Relaxed structures: Nb2CrSe4

A uniaxial stress strained Nb2CrSe4 along [100]. Positive strain is tensile. The atoms and the rest of the lattice relaxed, so that the only stress is the imposed one.

Nb2CrSe4 (C2/m), relaxed in PBEsol (VASP) (doubtful):
{"group": "C2/m", "cell": {"a": 13.321, "b": 3.341, "c": 6.24, "beta": 115.35}, "sites": [["Cr", "2a", 0, 0, 0], ["Nb", "4i", 0.2422, 0.5, 0.6821], ["Se", "4i", 0.0938, 0, 0.4281], ["Se", "4i", 0.1312, 0.5, 0.9663]]}

Nb2CrSe4 (C2/m), relaxed in r2SCAN (VASP) (doubtful):
{"group": "C2/m", "cell": {"a": 13.537, "b": 3.426, "c": 6.331, "beta": 115.63}, "sites": [["Cr", "2a", 0, 0, 0], ["Nb", "4i", 0.242, 0.5, 0.6789], ["Se", "4i", 0.096, 0, 0.4296], ["Se", "4i", 0.1313, 0.5, 0.9712]]}

Nb2CrSe4 (C2/m), relaxed in BLYP (SIESTA) (doubtful):
{"group": "C2/m", "cell": {"a": 13.998, "b": 3.536, "c": 6.503, "beta": 116.38}, "sites": [["Cr", "2a", 0, 0, 0], ["Nb", "4i", 0.2435, 0.5, 0.675], ["Se", "4i", 0.0982, 0, 0.4352], ["Se", "4i", 0.1321, 0.5, 0.9748]]}

Nb2CrSe4 (C2/m), -1% uniaxial strain along [100], relaxed in PBEsol (VASP) (doubtful):
{"group": "C2/m", "cell": {"a": 13.186, "b": 3.349, "c": 6.256, "beta": 115.31}, "sites": [["Cr", "2a", 0, 0, 0], ["Nb", "4i", 0.2415, 0.5, 0.6813], ["Se", "4i", 0.0927, 0, 0.4271], ["Se", "4i", 0.1319, 0.5, 0.9673]]}

Nb2CrSe4 (C2/m), -1% uniaxial strain along [100], relaxed in r2SCAN (VASP) (doubtful):
{"group": "C2/m", "cell": {"a": 13.402, "b": 3.434, "c": 6.341, "beta": 115.54}, "sites": [["Cr", "2a", 0, 0, 0], ["Nb", "4i", 0.2412, 0.5, 0.6783], ["Se", "4i", 0.0949, 0, 0.4287], ["Se", "4i", 0.1318, 0.5, 0.9721]]}

Nb2CrSe4 (C2/m), -1% uniaxial strain along [100], relaxed in BLYP (SIESTA) (doubtful):
{"group": "C2/m", "cell": {"a": 13.857, "b": 3.545, "c": 6.503, "beta": 116.19}, "sites": [["Cr", "2a", 0, 0, 0], ["Nb", "4i", 0.2427, 0.5, 0.6748], ["Se", "4i", 0.0974, 0, 0.4344], ["Se", "4i", 0.1325, 0.5, 0.9753]]}

Nb2CrSe4 (C2/m), +1% uniaxial strain along [100], relaxed in PBEsol (VASP) (doubtful):
{"group": "C2/m", "cell": {"a": 13.453, "b": 3.333, "c": 6.226, "beta": 115.4}, "sites": [["Cr", "2a", 0, 0, 0], ["Nb", "4i", 0.2428, 0.5, 0.6828], ["Se", "4i", 0.0947, 0, 0.4289], ["Se", "4i", 0.1306, 0.5, 0.9653]]}

Nb2CrSe4 (C2/m), +1% uniaxial strain along [100], relaxed in r2SCAN (VASP) (doubtful):
{"group": "C2/m", "cell": {"a": 13.673, "b": 3.419, "c": 6.324, "beta": 115.77}, "sites": [["Cr", "2a", 0, 0, 0], ["Nb", "4i", 0.2427, 0.5, 0.6795], ["Se", "4i", 0.0969, 0, 0.4303], ["Se", "4i", 0.1308, 0.5, 0.9705]]}

Nb2CrSe4 (C2/m), +1% uniaxial strain along [100], relaxed in BLYP (SIESTA) (doubtful):
{"group": "C2/m", "cell": {"a": 14.137, "b": 3.528, "c": 6.505, "beta": 116.62}, "sites": [["Cr", "2a", 0, 0, 0], ["Nb", "4i", 0.2444, 0.5, 0.6751], ["Se", "4i", 0.099, 0, 0.4359], ["Se", "4i", 0.1315, 0.5, 0.9744]]}

Nb2CrSe4 (C2/m), +2% uniaxial strain along [100], relaxed in PBEsol (VASP) (doubtful):
{"group": "C2/m", "cell": {"a": 13.586, "b": 3.325, "c": 6.212, "beta": 115.45}, "sites": [["Cr", "2a", 0, 0, 0], ["Nb", "4i", 0.2434, 0.5, 0.6836], ["Se", "4i", 0.0957, 0, 0.4297], ["Se", "4i", 0.13, 0.5, 0.9643]]}

Nb2CrSe4 (C2/m), +2% uniaxial strain along [100], relaxed in r2SCAN (VASP) (doubtful):
{"group": "C2/m", "cell": {"a": 13.808, "b": 3.412, "c": 6.318, "beta": 115.93}, "sites": [["Cr", "2a", 0, 0, 0], ["Nb", "4i", 0.2435, 0.5, 0.68], ["Se", "4i", 0.0979, 0, 0.431], ["Se", "4i", 0.1302, 0.5, 0.9697]]}

Nb2CrSe4 (C2/m), +2% uniaxial strain along [100], relaxed in BLYP (SIESTA) (doubtful):
{"group": "C2/m", "cell": {"a": 14.277, "b": 3.521, "c": 6.511, "beta": 116.91}, "sites": [["Cr", "2a", 0, 0, 0], ["Nb", "4i", 0.2453, 0.5, 0.6753], ["Se", "4i", 0.0999, 0, 0.4367], ["Se", "4i", 0.1309, 0.5, 0.974]]}

Nb2CrSe4 (C2/m), +2% uniaxial strain along [100], other dimensions held, relaxed in PBEsol (VASP) (doubtful):
{"group": "C2/m", "cell": {"a": 13.586, "b": 3.341, "c": 6.263, "beta": 115.78}, "sites": [["Cr", "2a", 0, 0, 0], ["Nb", "4i", 0.2435, 0.5, 0.6824], ["Se", "4i", 0.0958, 0, 0.429], ["Se", "4i", 0.1305, 0.5, 0.9657]]}

Nb2CrSe4 (C2/m), +2% uniaxial strain along [100], other dimensions held, relaxed in r2SCAN (VASP) (doubtful):
{"group": "C2/m", "cell": {"a": 13.808, "b": 3.427, "c": 6.355, "beta": 116.09}, "sites": [["Cr", "2a", 0, 0, 0], ["Nb", "4i", 0.2434, 0.5, 0.6792], ["Se", "4i", 0.098, 0, 0.4305], ["Se", "4i", 0.1306, 0.5, 0.971]]}

Nb2CrSe4 (C2/m), +2% uniaxial strain along [100], other dimensions held, relaxed in BLYP (SIESTA) (doubtful):
{"group": "C2/m", "cell": {"a": 14.277, "b": 3.537, "c": 6.525, "beta": 116.79}, "sites": [["Cr", "2a", 0, 0, 0], ["Nb", "4i", 0.245, 0.5, 0.6747], ["Se", "4i", 0.1, 0, 0.4368], ["Se", "4i", 0.1312, 0.5, 0.9751]]}
